Relaxed structures: CsPbCO3F

In CsPbCO3F, every C atom was replaced by Si or Ge. Each began in the structure of CsPbCO3F, and the atoms and the lattice relaxed within its symmetry.

CsPbCO3F (P-6m2), relaxed in HSE06 (VASP):
{"group": "P-6m2", "cell": {"a": 5.444, "c": 4.997}, "sites": [["C", "1f", "2/3", "1/3", 0.5], ["Cs", "1a", 0, 0, 0], ["F", "1c", "1/3", "2/3", 0], ["O", "3k", 0.3936, 0.1968, 0.5], ["Pb", "1d", "1/3", "2/3", 0.5]]}

CsPbCO3F (P-6m2), relaxed in PBEsol (Quantum ESPRESSO):
{"group": "P-6m2", "cell": {"a": 5.384, "c": 4.94}, "sites": [["C", "1f", "2/3", "1/3", 0.5], ["Cs", "1a", 0, 0, 0], ["F", "1c", "1/3", "2/3", 0], ["O", "3k", 0.3895, 0.1948, 0.5], ["Pb", "1d", "1/3", "2/3", 0.5]]}

CsPbCO3F (P-6m2), relaxed in WC (GPAW):
{"group": "P-6m2", "cell": {"a": 5.378, "c": 4.929}, "sites": [["C", "1f", "2/3", "1/3", 0.5], ["Cs", "1a", 0, 0, 0], ["F", "1c", "1/3", "2/3", 0], ["O", "3k", 0.3891, 0.1945, 0.5], ["Pb", "1d", "1/3", "2/3", 0.5]]}

CsPbCO3F (P-6m2), relaxed in r2SCAN-L (VASP):
{"group": "P-6m2", "cell": {"a": 5.423, "c": 4.973}, "sites": [["C", "1f", "2/3", "1/3", 0.5], ["Cs", "1a", 0, 0, 0], ["F", "1c", "1/3", "2/3", 0], ["O", "3k", 0.3899, 0.195, 0.5], ["Pb", "1d", "1/3", "2/3", 0.5]]}

CsPbSiO3F (P-6m2), unstable to distortion according to a learned potential, relaxed in PBEsol (Quantum ESPRESSO):
{"group": "P-6m2", "cell": {"a": 5.737, "c": 4.853}, "sites": [["Cs", "1a", 0, 0, 0], ["F", "1c", "1/3", "2/3", 0], ["O", "3k", 0.3501, 0.1751, 0.5], ["Pb", "1d", "1/3", "2/3", 0.5], ["Si", "1f", "2/3", "1/3", 0.5]]}

CsPbSiO3F (P-6m2), unstable to distortion according to a learned potential, relaxed in r2SCAN (VASP):
{"group": "P-6m2", "cell": {"a": 5.779, "c": 4.889}, "sites": [["Cs", "1a", 0, 0, 0], ["F", "1c", "1/3", "2/3", 0], ["O", "3k", 0.3535, 0.1767, 0.5], ["Pb", "1d", "1/3", "2/3", 0.5], ["Si", "1f", "2/3", "1/3", 0.5]]}

CsPbSiO3F (P-6m2), unstable to distortion according to a learned potential, relaxed in WC (GPAW):
{"group": "P-6m2", "cell": {"a": 5.742, "c": 4.845}, "sites": [["Cs", "1a", 0, 0, 0], ["F", "1c", "1/3", "2/3", 0], ["O", "3k", 0.3483, 0.1742, 0.5], ["Pb", "1d", "1/3", "2/3", 0.5], ["Si", "1f", "2/3", "1/3", 0.5]]}

CsPbSiO3F (P-6m2), unstable to distortion according to a learned potential, relaxed in r2SCAN-L (VASP):
{"group": "P-6m2", "cell": {"a": 5.776, "c": 4.881}, "sites": [["Cs", "1a", 0, 0, 0], ["F", "1c", "1/3", "2/3", 0], ["O", "3k", 0.3525, 0.1762, 0.5], ["Pb", "1d", "1/3", "2/3", 0.5], ["Si", "1f", "2/3", "1/3", 0.5]]}

CsPbGeO3F (P-6m2), unstable to distortion according to a learned potential, relaxed in PBEsol (Quantum ESPRESSO):
{"group": "P-6m2", "cell": {"a": 5.878, "c": 4.84}, "sites": [["Cs", "1a", 0, 0, 0], ["F", "1c", "1/3", "2/3", 0], ["Ge", "1f", "2/3", "1/3", 0.5], ["O", "3k", 0.3341, 0.167, 0.5], ["Pb", "1d", "1/3", "2/3", 0.5]]}

CsPbGeO3F (P-6m2), unstable to distortion according to a learned potential, relaxed in r2SCAN (VASP):
{"group": "P-6m2", "cell": {"a": 5.922, "c": 4.876}, "sites": [["Cs", "1a", 0, 0, 0], ["F", "1c", "1/3", "2/3", 0], ["Ge", "1f", "2/3", "1/3", 0.5], ["O", "3k", 0.337, 0.1685, 0.5], ["Pb", "1d", "1/3", "2/3", 0.5]]}

CsPbGeO3F (P-6m2), unstable to distortion according to a learned potential, relaxed in WC (GPAW):
{"group": "P-6m2", "cell": {"a": 5.89, "c": 4.834}, "sites": [["Cs", "1a", 0, 0, 0], ["F", "1c", "1/3", "2/3", 0], ["Ge", "1f", "2/3", "1/3", 0.5], ["O", "3k", 0.331, 0.1655, 0.5], ["Pb", "1d", "1/3", "2/3", 0.5]]}

CsPbGeO3F (P-6m2), unstable to distortion according to a learned potential, relaxed in r2SCAN-L (VASP):
{"group": "P-6m2", "cell": {"a": 5.923, "c": 4.876}, "sites": [["Cs", "1a", 0, 0, 0], ["F", "1c", "1/3", "2/3", 0], ["Ge", "1f", "2/3", "1/3", 0.5], ["O", "3k", 0.3355, 0.1677, 0.5], ["Pb", "1d", "1/3", "2/3", 0.5]]}

CsPbSiO3F (P-6m2), held on the lattice of CsPbCO3F, relaxed in HSE06 (VASP):
{"group": "P-6m2", "cell": {"a": 5.444, "c": 4.998}, "sites": [["Cs", "1a", 0, 0, 0], ["F", "1c", "1/3", "2/3", 0], ["O", "3k", 0.338, 0.169, 0.5], ["Pb", "1d", "1/3", "2/3", 0.5], ["Si", "1f", "2/3", "1/3", 0.5]]}

CsPbSiO3F (P-6m2), held on the lattice of CsPbCO3F, relaxed in PBEsol (Quantum ESPRESSO):
{"group": "P-6m2", "cell": {"a": 5.384, "c": 4.94}, "sites": [["Cs", "1a", 0, 0, 0], ["F", "1c", "1/3", "2/3", 0], ["O", "3k", 0.3325, 0.1663, 0.5], ["Pb", "1d", "1/3", "2/3", 0.5], ["Si", "1f", "2/3", "1/3", 0.5]]}

CsPbSiO3F (P-6m2), held on the lattice of CsPbCO3F, relaxed in r2SCAN (VASP):
{"group": "P-6m2", "cell": {"a": 5.417, "c": 4.982}, "sites": [["Cs", "1a", 0, 0, 0], ["F", "1c", "1/3", "2/3", 0], ["O", "3k", 0.3356, 0.1678, 0.5], ["Pb", "1d", "1/3", "2/3", 0.5], ["Si", "1f", "2/3", "1/3", 0.5]]}

CsPbSiO3F (P-6m2), held on the lattice of CsPbCO3F, relaxed in WC (GPAW):
{"group": "P-6m2", "cell": {"a": 5.378, "c": 4.929}, "sites": [["Cs", "1a", 0, 0, 0], ["F", "1c", "1/3", "2/3", 0], ["O", "3k", 0.33, 0.165, 0.5], ["Pb", "1d", "1/3", "2/3", 0.5], ["Si", "1f", "2/3", "1/3", 0.5]]}

CsPbSiO3F (P-6m2), held on the lattice of CsPbCO3F, relaxed in r2SCAN-L (VASP):
{"group": "P-6m2", "cell": {"a": 5.423, "c": 4.973}, "sites": [["Cs", "1a", 0, 0, 0], ["F", "1c", "1/3", "2/3", 0], ["O", "3k", 0.335, 0.1675, 0.5], ["Pb", "1d", "1/3", "2/3", 0.5], ["Si", "1f", "2/3", "1/3", 0.5]]}
